Relaxed structures: LaOI

In LaOI, a fraction x of the La atoms was replaced by Y. Every composition used one cell of 12 atoms with 4 of these sites, and the atoms and the lattice relaxed.

LaOI (P4/nmm), relaxed in LDA:
{"group": "P4/nmm", "origin": 2, "cell": {"a": 4.083, "c": 8.853}, "sites": [["I", "2c", 0.25, 0.25, 0.3382], ["La", "2c", 0.25, 0.25, 0.867], ["O", "2a", 0.25, 0.75, 0]]}

LaOI (P4/nmm), relaxed in r2SCAN+rVV10:
{"group": "P4/nmm", "origin": 2, "cell": {"a": 4.153, "c": 9.135}, "sites": [["I", "2c", 0.25, 0.25, 0.334], ["La", "2c", 0.25, 0.25, 0.8703], ["O", "2a", 0.25, 0.75, 0]]}

LaYO2I2 (Imma), relaxed in LDA:
{"group": "Imma", "cell": {"a": 5.613, "b": 5.626, "c": 17.922}, "sites": [["I", "4e", 0, 0.25, 0.4158], ["I", "4e", 0, 0.25, 0.9169], ["La", "4e", 0, 0.25, 0.1822], ["O", "8g", 0.25, 0.0084, 0.75], ["Y", "4e", 0, 0.25, 0.6923]]}

LaYO2I2 (Imma), relaxed in r2SCAN+rVV10:
{"group": "Imma", "cell": {"a": 5.709, "b": 5.725, "c": 18.412}, "sites": [["I", "4e", 0, 0.25, 0.4139], ["I", "4e", 0, 0.25, 0.9153], ["La", "4e", 0, 0.25, 0.1835], ["O", "8g", 0.25, 0.0089, 0.75], ["Y", "4e", 0, 0.25, 0.6937]]}

YOI (P4/nmm), relaxed in LDA:
{"group": "P4/nmm", "origin": 2, "cell": {"a": 3.857, "c": 8.975}, "sites": [["I", "2c", 0.25, 0.25, 0.3266], ["O", "2a", 0.25, 0.75, 0], ["Y", "2c", 0.25, 0.25, 0.8797]]}

YOI (P4/nmm), relaxed in r2SCAN+rVV10:
{"group": "P4/nmm", "origin": 2, "cell": {"a": 3.922, "c": 9.197}, "sites": [["I", "2c", 0.25, 0.25, 0.3238], ["O", "2a", 0.25, 0.75, 0], ["Y", "2c", 0.25, 0.25, 0.882]]}
